Relaxed structures: HfZrS4

In HfZrS4, a fraction x of the Zr atoms was replaced by Ti. Every composition used one cell of 12 atoms with 2 of these sites, and the atoms and the lattice relaxed.

HfZrS4 (P2/m), relaxed in vdW-DF (SIESTA):
{"group": "P2/m", "cell": {"a": 6.427, "b": 3.712, "c": 12.581, "beta": 99.69}, "sites": [["Hf", "2n", 0.4196, 0.5, 0.7523], ["S", "2m", 0.2168, 0, 0.6352], ["S", "2m", 0.378, 0, 0.1306], ["S", "2n", 0.1276, 0.5, 0.8699], ["S", "2n", 0.2887, 0.5, 0.3653], ["Zr", "2m", 0.0804, 0, 0.2477]]}

Hf2ZrTiS8 (Pm), relaxed in rVV10 (our DFT code):
{"group": "Pm", "cell": {"a": 6.28, "b": 3.63, "c": 11.932, "beta": 100.05}, "sites": [["Hf", "1b", 0.417, 0.5, 0.7509], ["Hf", "1b", 0.582, 0.5, 0.2465], ["S", "1a", 0.1997, 0, 0.6313], ["S", "1a", 0.3754, 0, 0.1207], ["S", "1a", 0.6347, 0, 0.8739], ["S", "1a", 0.7875, 0, 0.3728], ["S", "1b", 0.115, 0.5, 0.8716], ["S", "1b", 0.2937, 0.5, 0.3736], ["S", "1b", 0.7239, 0.5, 0.6349], ["S", "1b", 0.8722, 0.5, 0.121], ["Ti", "1a", 0.9166, 0, 0.7551], ["Zr", "1a", 0.0822, 0, 0.2477]]}

Hf2ZrTiS8 (Pm), relaxed in r2SCAN+D3(BJ) (our DFT code):
{"group": "Pm", "cell": {"a": 6.217, "b": 3.593, "c": 11.951, "beta": 99.92}, "sites": [["Hf", "1b", 0.4177, 0.5, 0.7519], ["Hf", "1b", 0.5819, 0.5, 0.2467], ["S", "1a", 0.2007, 0, 0.6333], ["S", "1a", 0.3763, 0, 0.1226], ["S", "1a", 0.6342, 0, 0.8722], ["S", "1a", 0.7865, 0, 0.371], ["S", "1b", 0.1138, 0.5, 0.8697], ["S", "1b", 0.2932, 0.5, 0.3719], ["S", "1b", 0.7238, 0.5, 0.6365], ["S", "1b", 0.8721, 0.5, 0.1227], ["Ti", "1a", 0.9177, 0, 0.754], ["Zr", "1a", 0.082, 0, 0.2475]]}

Hf2ZrTiS8 (Pm), relaxed in vdW-DF (SIESTA):
{"group": "Pm", "cell": {"a": 6.325, "b": 3.656, "c": 12.527, "beta": 99.34}, "sites": [["Hf", "1b", 0.42, 0.5, 0.7511], ["Hf", "1b", 0.5794, 0.5, 0.2472], ["S", "1a", 0.2076, 0, 0.6367], ["S", "1a", 0.3767, 0, 0.1278], ["S", "1a", 0.6328, 0, 0.8679], ["S", "1a", 0.7816, 0, 0.3669], ["S", "1b", 0.116, 0.5, 0.866], ["S", "1b", 0.2876, 0.5, 0.3675], ["S", "1b", 0.7273, 0.5, 0.6395], ["S", "1b", 0.872, 0.5, 0.1276], ["Ti", "1a", 0.9196, 0, 0.7541], ["Zr", "1a", 0.0794, 0, 0.2477]]}

HfTiS4 (P2/m), relaxed in HSE06+D3 (VASP):
{"group": "P2/m", "cell": {"a": 6.07, "b": 3.509, "c": 12.119, "beta": 99.37}, "sites": [["Hf", "2n", 0.418, 0.5, 0.7527], ["S", "2m", 0.2008, 0, 0.633], ["S", "2m", 0.3653, 0, 0.1271], ["S", "2n", 0.1115, 0.5, 0.8698], ["S", "2n", 0.2757, 0.5, 0.364], ["Ti", "2m", 0.082, 0, 0.2468]]}

HfTiS4 (P2/m), relaxed in rVV10 (our DFT code):
{"group": "P2/m", "cell": {"a": 6.167, "b": 3.566, "c": 11.888, "beta": 99.91}, "sites": [["Hf", "2n", 0.4176, 0.5, 0.7525], ["S", "2m", 0.1987, 0, 0.6292], ["S", "2m", 0.3641, 0, 0.1223], ["S", "2n", 0.1142, 0.5, 0.8744], ["S", "2n", 0.2782, 0.5, 0.3676], ["Ti", "2m", 0.0826, 0, 0.2455]]}

HfTiS4 (P2/m), relaxed in r2SCAN+D3(BJ) (our DFT code):
{"group": "P2/m", "cell": {"a": 6.101, "b": 3.527, "c": 11.89, "beta": 99.81}, "sites": [["Hf", "2n", 0.4177, 0.5, 0.753], ["S", "2m", 0.1995, 0, 0.6309], ["S", "2m", 0.3645, 0, 0.1239], ["S", "2n", 0.1135, 0.5, 0.8728], ["S", "2n", 0.2781, 0.5, 0.3661], ["Ti", "2m", 0.0824, 0, 0.246]]}

HfTiS4 (P2/m), relaxed in vdW-DF (SIESTA):
{"group": "P2/m", "cell": {"a": 6.215, "b": 3.597, "c": 12.502, "beta": 98.97}, "sites": [["Hf", "2n", 0.4219, 0.5, 0.7524], ["S", "2m", 0.2093, 0, 0.635], ["S", "2m", 0.3655, 0, 0.1292], ["S", "2n", 0.116, 0.5, 0.8682], ["S", "2n", 0.2716, 0.5, 0.3624], ["Ti", "2m", 0.0782, 0, 0.2465]]}
